Computed properties of LiCuGa2O4 (P-6m2)

LiCuGa2O4 was built from AgCuGa2O4 (P-6m2) by replacing Ag by Li.

r2SCAN: meta-GGA DFT (our DFT code), gave the structure
HSE06: hybrid DFT (our DFT code), relaxed for itself
PBEsol: plane-wave DFT (our DFT code), relaxed for itself

Computing times, on virtual CPUs of a shared AMD EPYC server
Method | k-points | One run
r2SCAN (our DFT code) | 16×16×4 | 70 s on 1 CPU
PBEsol (our DFT code) | 16×16×4 | 36 s on 1 CPU
r2SCAN (our DFT code, second run) | 16×16×4 | 37 s on 1 CPU
mBEEF (VASP) | 16×16×4 | not given
HSE06 (our DFT code) | 15×15×4 | 50 s on 8 CPUs
RPA@r2SCAN (VASP) | n/a | not given
One run is the wall time to compute the 8-atom cell from scratch, at fixed geometry with those k-points, plus any analysis of its bands, orbitals and charges, which differs between methods. The RPA's time for a cell covers about twenty starts of its program, on the primitive cell and several k-meshes, which count as one run.

A machine-learned potential finds that this structure, once disturbed, distorts and gains at least 72 meV per atom.

Band gap (eV): r2SCAN gives 1.10, HSE06 gives 2.19, PBEsol gives 0.73
Formation energy (eV/atom): r2SCAN gives −1.741, HSE06 gives −1.649, PBEsol gives −1.615
Volume per atom (Å³): r2SCAN gives 10.81, HSE06 gives 10.84, PBEsol gives 10.84
Harmonic-mean electron mass (m_e): r2SCAN gives 0.387, HSE06 gives 0.384, PBEsol gives 0.363
Harmonic-mean hole mass (m_e): HSE06 gives 3.30
Highest TO phonon at Γ (cm⁻¹): r2SCAN gives 905, HSE06 gives 918, PBEsol gives 884

In r2SCAN the gap is indirect; the valence edge is mainly Cu d; the conduction edge is mainly Li s and O s.

At 0 K, r2SCAN finds it unstable, with imaginary vibration at the zone centre (down to 216i cm⁻¹). The RPA's numerical error is about 5 meV per atom in a crystal with a clear gap and 15 in one without, or at times three times that, so it doesn't resolve smaller differences. In RPA@r2SCAN (VASP), at the r2SCAN geometry, this crystal's formation energy from the elements is −1.799 eV/atom.

The crystal is hexagonal (P-6m2). Its primitive cell in extended XYZ format, in Å:
8
Lattice="1.4873 -2.5761 0 1.4873 2.5761 0 0 0 11.2807" pbc="T T T"
O 0 0 1.758
O 0 0 9.523
O 1.487 0.859 3.79
O 1.487 0.859 7.49
Cu 1.487 0.859 5.64
Ga 1.487 -0.859 2.789
Ga 1.487 -0.859 8.492
Li 0 0 0

Ga has 6 O at 1.99 to 2.00 Å.